PbCd3Se3Te (Pmm2)

The starting structure is that of Cd4Se3Te (Pmm2), with 1/4 of the Cd replaced by Pb in one ordered arrangement.

Structure relaxed by r2SCAN in our DFT code. Also run on that structure: the hybrid HSE06 (our DFT code). Relaxed separately: PBEsol (our DFT code) and the machine-learned potential PET-OMat-S.

Computing times, on virtual CPUs of a shared AMD EPYC server
Method | k-points | One run
r2SCAN (our DFT code) | 6×3×4 | 1.9 min on 1 CPU
PBEsol (our DFT code) | 6×3×4 | 71 s on 1 CPU
r2SCAN+D3(BJ) (GPAW) | 6×3×4 | not given
r2SCAN0 (VASP) | 3×2×2 | not given
HSE06 (our DFT code) | 3×2×2 | 78 s on 1 CPU
PET-OMat-S | n/a | under 1 s on 1 CPU
One run is the wall time to compute the 8-atom cell from scratch, at fixed geometry with those k-points, plus any analysis of its bands, orbitals and charges, which differs between methods.

Spin-orbit coupling is left out of the properties listed below, though the crystal holds Pb and Te.

The crystal is orthorhombic, Pmm2 (No. 25), with a = 4.479 Å, b = 9.154 Å, c = 6.440 Å. Its sites are Se 2h (1/2, 0.262, 0.234), 1a (0, 0, 0.803); Cd 2g (0, 0.256, 0.007), 1d (1/2, 1/2, 0.468); Te 1b (0, 1/2, 0.736); Pb 1c (1/2, 0, 0.511). Pb has 4 Se at 2.92 to 2.99 Å.

Property | Method and value
Band gap (eV) | r2SCAN gives 1.64, HSE06 gives 2.01, PBEsol gives 1.20
Formation energy (eV/atom) | r2SCAN gives −0.616, PBEsol gives −0.430, PET-OMat-S gives −0.512
Volume per atom (Å³) | r2SCAN gives 33.01, PBEsol gives 32.12, PET-OMat-S gives 34.06
Bulk modulus (GPa) | PET-OMat-S gives 38
Harmonic-mean electron mass (m_e) | r2SCAN gives 0.305, PBEsol gives 0.279
Harmonic-mean hole mass (m_e) | r2SCAN gives 1.52, PBEsol gives 1.43
Long-wavelength refractive index | r2SCAN gives 2.61, PBEsol gives 2.80

In r2SCAN the gap is indirect; the valence edge is mainly Se p. r2SCAN0 typically makes a semiconductor's gap 0.7 eV too wide. The hybrid r2SCAN0 in the program VASP disagrees on the band gap, giving 2.89 eV.

At 0 K, r2SCAN finds a vibration that is very soft or unstable.